AgBiSTe (P4/nmm)

The starting structure is a calculated one from the Alexandria database (agm005191436).

Method
Structure relaxed by r2SCAN in our DFT code. Relaxed separately: PBEsol (our DFT code) and the machine-learned potential PET-MAD-S 1.6.

Computing times, on virtual CPUs of a shared AMD EPYC server
Method | k-points | One run
r2SCAN (our DFT code) | 8×8×4 | 84 s on 1 CPU
r2SCAN (GPAW) | 8×8×4 | not given
PBEsol (our DFT code) | 8×8×4 | 47 s on 1 CPU
MS1 (VASP) | 8×8×4 | not given
r2SCAN+SOC (our DFT code) | 8×8×4 | 83 s on 2 CPUs
HSE06 (our DFT code) | 8×8×4 | 2.1 min on 8 CPUs
PET-MAD-S 1.6 | n/a | under 1 s on 1 CPU
One run is the wall time to compute the 8-atom cell from scratch, at fixed geometry with those k-points, plus any analysis of its bands, orbitals and charges, which differs between methods.

The formation energy's elemental references include the S8 molecule. The density of states is a broadened average over interpolated bands, and can be 20% or more from the value at the Fermi level itself.

Structure
The crystal is tetragonal, P4/nmm (No. 129, origin choice 1), with a = 4.613 Å, c = 9.718 Å. Its sites are S 2b (0, 0, 1/2); Ag 2a (0, 0, 0); Te 2c (0, 1/2, 0.183); Bi 2c (1/2, 0, 0.347).

Properties
Property | Method and value
Formation energy (eV/atom) | r2SCAN gives −0.192, PBEsol gives −0.162, PET-MAD-S 1.6 gives −0.213
Volume per atom (Å³) | r2SCAN gives 25.85, PBEsol gives 24.40, PET-MAD-S 1.6 gives 25.90
Density of states at E_F (states/eV per atom) | r2SCAN gives 0.10, PBEsol gives 0.13
Highest phonon at Γ (cm⁻¹) | PBEsol gives 291, PET-MAD-S 1.6 gives 292

It has no band gap in r2SCAN. It has none in HSE06 either.

Stability
At 0 K, PBEsol finds it unstable against strain.